Relaxed structures: Ga2AlP3

One point defect at a time was put into Ga2AlP3: Al vacancy (site 1 of 2); P-on-Al antisite (site 2 of 2); Ga interstitial. The perfect cell has 36 atoms. Its lattice was held, and the atoms relaxed.

A neutral Al vacancy (site 1 of 2) in Ga2AlP3 (P3m1), 36-atom cell, spin-polarized, relaxed in PBEsol (VASP):
{"group": "P31m", "cell": {"a": 6.652, "c": 18.988}, "sites": [["Al", "1a", 0, 0, 0.6665], ["Al", "2b", "1/3", "2/3", 0.6694], ["Al", "2b", "1/3", "2/3", 0.9969], ["Ga", "1a", 0, 0, 0.3332], ["Ga", "2b", "1/3", "2/3", 0.3309], ["Ga", "3c", 0, 0.3252, 0.1626], ["Ga", "3c", 0, 0.3291, 0.8392], ["Ga", "3c", 0, 0.3347, 0.5], ["P", "1a", 0, 0, 0.1137], ["P", "1a", 0, 0, 0.4582], ["P", "1a", 0, 0, 0.7914], ["P", "2b", "1/3", "2/3", 0.1233], ["P", "2b", "1/3", "2/3", 0.4565], ["P", "2b", "1/3", "2/3", 0.7956], ["P", "3c", 0, 0.3012, 0.9626], ["P", "3c", 0, 0.3311, 0.2891], ["P", "3c", 0, 0.3351, 0.625]]}

A neutral P-on-Al antisite (site 2 of 2) in Ga2AlP3 (P3m1), 36-atom cell, relaxed in PBEsol (VASP):
{"group": "P31m", "cell": {"a": 6.652, "c": 18.988}, "sites": [["Al", "1a", 0, 0, 0.9994], ["Al", "2b", "1/3", "2/3", 0.0004], ["Al", "2b", "1/3", "2/3", 0.6665], ["Ga", "1a", 0, 0, 0.3334], ["Ga", "2b", "1/3", "2/3", 0.3335], ["Ga", "3c", 0, 0.333, 0.1672], ["Ga", "3c", 0, 0.3335, 0.4992], ["Ga", "3c", 0, 0.3347, 0.8336], ["P", "1a", 0, 0, 0.1247], ["P", "1a", 0, 0, 0.4579], ["P", "1a", 0, 0, 0.6651], ["P", "1a", 0, 0, 0.7935], ["P", "2b", "1/3", "2/3", 0.1253], ["P", "2b", "1/3", "2/3", 0.4582], ["P", "2b", "1/3", "2/3", 0.7911], ["P", "3c", 0, 0.3334, 0.2918], ["P", "3c", 0, 0.334, 0.958], ["P", "3c", 0, 0.3348, 0.6234]]}

A neutral Ga interstitial in Ga2AlP3 (P3m1), 36-atom cell, spin-polarized, relaxed in PBEsol (VASP):
{"group": "P31m", "cell": {"a": 6.652, "c": 18.988}, "sites": [["Al", "3c", 0, 0.3342, 0.0025], ["Al", "3c", 0, 0.3529, 0.6637], ["Ga", "1a", 0, 0, 0.7292], ["Ga", "3c", 0, 0.3334, 0.3322], ["Ga", "3c", 0, 0.6665, 0.1678], ["Ga", "3c", 0, 0.6675, 0.4967], ["Ga", "3c", 0, 0.6699, 0.8378], ["P", "3c", 0, 0.3334, 0.1265], ["P", "3c", 0, 0.3339, 0.4563], ["P", "3c", 0, 0.341, 0.7907], ["P", "3c", 0, 0.6665, 0.2914], ["P", "3c", 0, 0.6679, 0.9609], ["P", "3c", 0, 0.6791, 0.6215]]}
